Relaxed structures: V3Zn

In V3Zn, the spins of the V atoms were started parallel, alternating in sign from one plane of V to the next, or absent. The atoms, the lattice and the sizes of the moments relaxed in each state.

V3Zn (Pm-3m), spins ferromagnetic, unstable to distortion according to a learned potential, relaxed in PBEsol (GPAW):
{"group": "Pm-3m", "cell": {"a": 3.742}, "sites": [["V", "3c", 0, 0.5, 0.5], ["Zn", "1a", 0, 0, 0]]}

V3Zn (Pm-3m), spins alternating (111) planes, relaxed in PBEsol (GPAW):
{"group": "Pm-3m", "cell": {"a": 3.741}, "sites": [["V", "3c", 0, 0.5, 0.5], ["Zn", "1a", 0, 0, 0]]}

V3Zn (Pm-3m), no spin, relaxed in PBEsol (GPAW):
{"group": "Pm-3m", "cell": {"a": 3.741}, "sites": [["V", "3c", 0, 0.5, 0.5], ["Zn", "1a", 0, 0, 0]]}
